Relaxed structures: TiSn2S3Se3

In TiSn2S3Se3, every Ti atom was replaced by V, Ge, Zr or Hf. Each began in the structure of TiSn2S3Se3, and the atoms and the lattice relaxed within its symmetry.

HfSn2S3Se3 (P3m1), held on the lattice of TiSn2S3Se3, relaxed in PBE+D3(BJ):
{"group": "P3m1", "cell": {"a": 3.66, "c": 17.59}, "sites": [["Hf", "1a", 0, 0, 0.6578], ["S", "1b", "1/3", "2/3", 0.0892], ["S", "1b", "1/3", "2/3", 0.4231], ["S", "1c", "2/3", "1/3", 0.5784], ["Se", "1b", "1/3", "2/3", 0.7507], ["Se", "1c", "2/3", "1/3", 0.2457], ["Se", "1c", "2/3", "1/3", 0.9116], ["Sn", "1a", 0, 0, 0.0046], ["Sn", "1a", 0, 0, 0.3388]]}
